Relaxed structures: Ba2BiTaO6

Hydrostatic pressure was applied to Ba2BiTaO6. The atoms and the lattice relaxed at each pressure.

Ba2BiTaO6 (P4/mmm), at 4 GPa, relaxed in LDA (VASP):
{"group": "P4/mmm", "cell": {"a": 4.206, "c": 8.436}, "sites": [["Ba", "2h", 0.5, 0.5, 0.2509], ["Bi", "1b", 0, 0, 0.5], ["O", "2e", 0, 0.5, 0.5], ["O", "2f", 0, 0.5, 0], ["O", "2g", 0, 0, 0.2266], ["Ta", "1a", 0, 0, 0]]}

Ba2BiTaO6 (P4/mmm), at 8 GPa, relaxed in LDA (VASP):
{"group": "P4/mmm", "cell": {"a": 4.173, "c": 8.358}, "sites": [["Ba", "2h", 0.5, 0.5, 0.2499], ["Bi", "1b", 0, 0, 0.5], ["O", "2e", 0, 0.5, 0.5], ["O", "2f", 0, 0.5, 0], ["O", "2g", 0, 0, 0.228], ["Ta", "1a", 0, 0, 0]]}

Ba2BiTaO6 (P4/mmm), at 16 GPa, relaxed in LDA (VASP):
{"group": "P4/mmm", "cell": {"a": 4.117, "c": 8.23}, "sites": [["Ba", "2h", 0.5, 0.5, 0.2485], ["Bi", "1b", 0, 0, 0.5], ["O", "2e", 0, 0.5, 0.5], ["O", "2f", 0, 0.5, 0], ["O", "2g", 0, 0, 0.2302], ["Ta", "1a", 0, 0, 0]]}
